Relaxed structures: Sb2SeTe2

Biaxial strain was applied to a sheet of Sb2SeTe2 in its plane. Positive strain is tensile. Only the atoms relaxed in the strained cells.

A sheet of Sb2SeTe2, -0.8% biaxial strain in its plane, relaxed in PBEsol (VASP):
5
Lattice="-2.0607 3.5693 0 -2.0607 -3.5693 0 0 0 20.2004" pbc="T T F"
Se -2.061 1.19 6.459
Sb -2.061 -1.19 7.927
Te 0 0 9.951
Sb -2.061 1.19 11.977
Te -2.061 -1.19 13.743

A sheet of Sb2SeTe2, +0.8% biaxial strain in its plane, relaxed in PBEsol (VASP):
5
Lattice="-2.094 3.6268 0 -2.094 -3.6268 0 0 0 20.2004" pbc="T T F"
Se -2.094 1.209 6.519
Sb -2.094 -1.209 7.953
Te 0 0 9.952
Sb -2.094 1.209 11.947
Te -2.094 -1.209 13.687

A sheet of Sb2SeTe2, +1.6% biaxial strain in its plane, relaxed in PBEsol (VASP):
5
Lattice="-2.1106 3.6556 0 -2.1106 -3.6556 0 0 0 20.2004" pbc="T T F"
Se -2.111 1.219 6.55
Sb -2.111 -1.219 7.966
Te 0 0 9.952
Sb -2.111 1.219 11.932
Te -2.111 -1.219 13.658
